Orthorhombic Nd2FeHgGe2 from first principles

The starting structure is that of LiSr2InGe2 (Pnma), with Sr replaced by Nd, Li replaced by Fe, and In replaced by Hg.

Method
VASP relaxed the atoms and the lattice in PBE, with PBE PAW potentials (Fe_pv, Ge_d, Nd_3, Hg), a 520 eV cutoff, Gaussian smearing of 0.1 eV and 4×6×2 k-points along the computed cell's own vectors. The spins are collinear and spin–orbit coupling is left out, so no moment has an orbital part. An atom's moment is the part within a sphere round it, so the atoms' moments needn't add up to the cell's. In a test, such moments on V to Ni lay typically 0.2 to 0.4 μB from measured ordered moments. In a test, a search of spin orders like the one below ended with antiparallel spins for three in four known antiferromagnets, and with parallel ones for seven in eight ferromagnets.

Computing times, on virtual CPUs of a shared Intel Xeon server
Method | k-points | Work | Runs | Total CPU time
PBE (VASP) | 4×6×2 | 1 cell of 24 atoms, relaxed | 6 | 12 h
A total includes any relaxation, mostly from another method's geometry, and further runs for band edges, spin states, other properties or references, whose cells and meshes can differ.

The 4f electrons of Nd are frozen in the core, as in Nd³⁺, so no computed moment includes theirs. By Hund's rules the free ion has 3.27 μB, from spin and orbit together, and a crystal's field can lower that. The PBE formation energy is against the pure elements, each relaxed by the same method, and has no fitted corrections. In a test on known compounds, such values lay typically 0.05 eV per atom from measured enthalpies, and over 0.18 in one case of ten. It doesn't show whether the crystal is stable against other compounds.

Results
Property | Method and value
Net spin moment of the 24-atom cell, without the 4f electrons of Nd | PBE gives 6.82 μB
Formation energy | PBE gives −0.513 eV/atom
Volume | PBE gives 22.00 Å³ per atom

In PBE the state given has parallel spins, and no gap or one of under 0.1 eV. Its spins started with sizes of 3 μB on Fe. The crystal was first relaxed from a start with parallel spins, and two other patterns of signs were then tried at that geometry. The first state is the one given. The nearest other had antiparallel spins that cancel, and lay 8 meV per atom of Fe above it. So small a difference leaves the true order open. The relaxation kept the symmetry of the atoms and their starting spins. Any distortions of under 0.02 Å were then averaged out.

Structure
The crystal is orthorhombic, Pnma (No. 62), with a = 6.921 Å, b = 4.336 Å, c = 17.598 Å. These and the sites are of the conventional cell, and the computed one has 24 atoms.

Element | Site | Position | Spin moment in PBE, without the 4f electrons of Nd (μB)
Fe | 4c | 0.0032, 1/4, 0.9283 | 1.87
Ge | 4c | 0.3328, 1/4, 0.4490 | −0.03
Ge | 4c | 0.2338, 3/4, 0.1760 | −0.02
Nd | 4c | 0.3187, 1/4, 0.0584 | −0.05
Nd | 4c | 0.4477, 1/4, 0.2797 | −0.03
Hg | 4c | 0.1344, 3/4, 0.3552 | −0.01